Relaxed structures: V8W

Films of V8W with (101) faces were cut to different thicknesses. Each has the bulk's composition, and bare surfaces. Indices refer to the conventional cell of the ordered crystal (I4/mmm). On the cubic axes of the simpler crystal in which V and W aren't told apart, (101) is of the type {310}. The in-plane lattice was held at the bulk's, and all atoms relaxed.

V8W (I4/mmm), relaxed in r2SCAN+D3(BJ):
{"group": "I4/mmm", "cell": {"a": 8.955, "c": 2.985}, "sites": [["V", "8h", 0.1692, 0.1692, 0.5], ["V", "8i", 0, 0.3373, 0], ["W", "2a", 0, 0, 0]]}

The (101) surface of V8W (I4/mmm), 5.7 Å film, relaxed in r2SCAN:
18
Lattice="6.5463 0 0 -0.3445 6.5372 0 0 0 17.736" pbc="T T F"
V 1.692 0.492 6.668
V 3.731 2.671 6.68
V 5.8 4.821 6.668
W 5.867 0.645 7.402
V 1.42 2.797 7.436
V 3.484 4.972 7.436
V 3.421 0.891 8.372
V 5.492 3.074 8.372
V 1.018 5.245 8.377
V 1.058 1.07 9.364
V 3.117 3.254 9.359
V 5.188 5.424 9.364
W 5.158 1.317 10.334
V 0.651 3.526 10.3
V 2.715 5.702 10.3
V 2.787 1.469 11.068
V 4.881 3.677 11.068
V 0.404 5.827 11.056

The (101) surface of V8W (I4/mmm), 5.7 Å film, relaxed in PBEsol:
18
Lattice="6.4976 -0.0001 0 -0.3421 6.4886 0 0 0 17.736" pbc="T T F"
V 1.686 0.489 6.684
V 3.704 2.65 6.699
V 5.756 4.779 6.684
W 5.821 0.642 7.406
V 1.413 2.776 7.447
V 3.458 4.931 7.447
V 3.396 0.882 8.382
V 5.453 3.051 8.382
V 1.009 5.207 8.381
V 1.05 1.064 9.354
V 3.094 3.228 9.355
V 5.148 5.384 9.354
W 5.122 1.305 10.33
V 0.645 3.504 10.29
V 2.69 5.66 10.29
V 0.4 5.785 11.037
V 2.76 1.458 11.052
V 4.845 3.656 11.052

The (101) surface of V8W (I4/mmm), 5.7 Å film, relaxed in r2SCAN+D3(BJ):
18
Lattice="6.5053 0 0 -0.3424 6.4963 0 0 0 17.736" pbc="T T F"
V 1.69 0.487 6.657
V 3.71 2.652 6.668
V 5.766 4.783 6.657
W 5.827 0.644 7.393
V 1.406 2.786 7.424
V 3.455 4.946 7.424
V 3.397 0.886 8.376
V 5.457 3.057 8.376
V 1.012 5.212 8.38
V 1.054 1.063 9.36
V 3.097 3.233 9.356
V 5.157 5.388 9.36
W 5.13 1.305 10.343
V 0.654 3.499 10.312
V 2.703 5.659 10.312
V 2.761 1.462 11.079
V 4.848 3.662 11.079
V 0.399 5.793 11.068

The (101) surface of V8W (I4/mmm), 8.5 Å film, relaxed in r2SCAN:
27
Lattice="6.5463 0 0 -0.3445 6.5372 0 0 0 20.5649" pbc="T T F"
V 1.826 0.309 6.703
V 3.893 2.517 6.702
V 5.989 4.698 6.703
W 5.934 0.581 7.384
V 1.493 2.75 7.453
V 3.534 4.901 7.453
V 3.445 0.853 8.37
V 5.531 3.052 8.37
V 1.05 5.214 8.394
V 1.057 1.089 9.311
V 3.1 3.269 9.285
V 5.17 5.425 9.311
W 5.168 1.307 10.282
V 0.708 3.507 10.282
V 2.737 5.645 10.282
V 2.733 1.526 11.254
V 4.822 3.727 11.254
V 0.345 5.883 11.28
V 0.345 1.762 12.195
V 2.395 3.938 12.171
V 4.46 6.1 12.195
V -0.089 4.251 13.112
V 1.952 6.402 13.112
W 4.403 2.034 13.181
V 6.443 0.098 13.863
V 1.964 2.306 13.862
V 4.002 4.454 13.862

The (101) surface of V8W (I4/mmm), 8.5 Å film, relaxed in PBEsol:
27
Lattice="6.4976 -0.0001 0 -0.3421 6.4886 0 0 0 20.5649" pbc="T T F"
V 1.795 0.335 6.726
V 3.837 2.524 6.726
V 5.916 4.678 6.726
W 5.872 0.594 7.402
V 1.467 2.74 7.474
V 3.497 4.879 7.474
V 3.41 0.853 8.384
V 5.483 3.038 8.384
V 1.032 5.185 8.407
V 1.049 1.086 9.32
V 3.078 3.244 9.297
V 5.127 5.384 9.32
W 5.13 1.298 10.282
V 0.702 3.479 10.282
V 2.718 5.605 10.282
V 2.713 1.51 11.245
V 4.791 3.7 11.245
V 0.342 5.84 11.268
V 0.352 1.742 12.181
V 2.388 3.899 12.157
V 4.434 6.046 12.181
V -0.077 4.205 13.091
V 1.952 6.344 13.091
W 4.388 2.002 13.163
V 6.422 0.071 13.839
V 1.966 2.261 13.839
V 4.001 4.406 13.839

The (101) surface of V8W (I4/mmm), 8.5 Å film, relaxed in r2SCAN+D3(BJ):
27
Lattice="6.5053 0 0 -0.3424 6.4963 0 0 0 20.5649" pbc="T T F"
V 1.81 0.317 6.694
V 3.855 2.514 6.693
V 5.941 4.672 6.694
W 5.883 0.59 7.374
V 1.469 2.747 7.442
V 3.497 4.885 7.442
V 3.414 0.855 8.37
V 5.489 3.042 8.37
V 1.035 5.189 8.396
V 1.049 1.085 9.313
V 3.078 3.251 9.288
V 5.134 5.392 9.313
W 5.136 1.299 10.282
V 0.705 3.486 10.282
V 2.719 5.609 10.282
V 2.717 1.513 11.252
V 4.795 3.703 11.252
V 0.346 5.843 11.276
V 0.352 1.743 12.195
V 2.388 3.906 12.169
V 4.441 6.053 12.195
V -0.074 4.21 13.123
V 1.955 6.348 13.123
W 4.389 2.008 13.191
V 6.416 0.085 13.872
V 1.956 2.281 13.871
V 3.988 4.422 13.871

The (101) surface of V8W (I4/mmm), 11.3 Å film, relaxed in r2SCAN:
36
Lattice="6.5463 0 0 -0.3445 6.5372 0 0 0 23.3937" pbc="T T F"
V 1.856 0.29 6.692
V 3.913 2.498 6.699
V 6.009 4.668 6.692
W 5.963 0.553 7.375
V 1.52 2.72 7.438
V 3.566 4.876 7.438
V 3.465 0.832 8.359
V 5.553 3.033 8.359
V 1.076 5.19 8.374
V 1.085 1.057 9.309
V 3.125 3.245 9.291
V 5.203 5.398 9.309
W 5.198 1.28 10.277
V 0.735 3.477 10.306
V 2.769 5.62 10.306
V 2.739 1.514 11.223
V 4.834 3.723 11.223
V 0.367 5.862 11.244
V 2.389 3.944 12.15
V 0.362 1.755 12.17
V 4.468 6.083 12.17
W 4.45 1.989 13.117
V -0.012 4.186 13.088
V 2.021 6.329 13.088
V 6.522 0.023 14.103
V 2.016 2.211 14.085
V 4.1 4.408 14.085
V 4.094 0.236 15.035
V 6.182 2.437 15.035
V 1.681 4.616 15.02
V 1.581 0.549 15.956
W 3.684 2.716 16.019
V 5.737 4.93 15.956
V 5.734 0.771 16.694
V 1.245 2.978 16.702
V 3.293 5.137 16.702

The (101) surface of V8W (I4/mmm), 11.3 Å film, relaxed in PBEsol:
36
Lattice="6.4976 -0.0001 0 -0.3421 6.4886 0 0 0 23.3937" pbc="T T F"
V 1.825 0.31 6.724
V 3.86 2.502 6.73
V 5.942 4.649 6.724
W 5.902 0.565 7.401
V 1.497 2.71 7.467
V 3.528 4.851 7.467
V 3.434 0.83 8.383
V 5.507 3.015 8.383
V 1.06 5.158 8.399
V 1.079 1.053 9.329
V 3.102 3.221 9.311
V 5.16 5.356 9.329
W 5.157 1.272 10.286
V 0.726 3.451 10.315
V 2.747 5.582 10.315
V 2.715 1.503 11.226
V 4.798 3.698 11.226
V 0.36 5.822 11.248
V 2.375 3.911 12.146
V 0.363 1.742 12.168
V 4.435 6.034 12.168
W 4.418 1.972 13.108
V -0.012 4.151 13.079
V 2.01 6.282 13.079
V 6.473 0.023 14.083
V 1.999 2.191 14.064
V 4.073 4.377 14.064
V 4.068 0.229 15.011
V 6.141 2.414 15.011
V 1.675 4.575 14.994
V 1.581 0.535 15.927
V 5.705 4.882 15.927
W 3.673 2.679 15.993
V 5.716 0.742 16.663
V 1.252 2.934 16.669
V 3.291 5.083 16.669

The (101) surface of V8W (I4/mmm), 11.3 Å film, relaxed in r2SCAN+D3(BJ):
36
Lattice="6.5053 0 0 -0.3424 6.4963 0 0 0 23.3937" pbc="T T F"
V 1.842 0.294 6.692
V 3.879 2.492 6.698
V 5.966 4.642 6.692
W 5.913 0.562 7.372
V 1.496 2.715 7.437
V 3.53 4.859 7.437
V 3.436 0.833 8.368
V 5.511 3.021 8.368
V 1.062 5.164 8.384
V 1.075 1.056 9.317
V 3.101 3.23 9.3
V 5.164 5.367 9.317
W 5.163 1.274 10.279
V 0.728 3.459 10.307
V 2.747 5.587 10.307
V 2.718 1.506 11.224
V 4.802 3.703 11.224
V 0.362 5.828 11.245
V 2.377 3.916 12.149
V 0.364 1.742 12.17
V 4.442 6.041 12.17
W 4.424 1.974 13.115
V -0.008 4.157 13.086
V 2.011 6.286 13.086
V 6.486 0.018 14.094
V 2.006 2.192 14.077
V 4.08 4.377 14.077
V 4.075 0.227 15.026
V 6.151 2.415 15.026
V 1.677 4.58 15.009
V 1.585 0.533 15.957
W 3.673 2.687 16.021
V 5.714 4.885 15.957
V 5.708 0.757 16.696
V 1.24 2.954 16.702
V 3.278 5.103 16.702
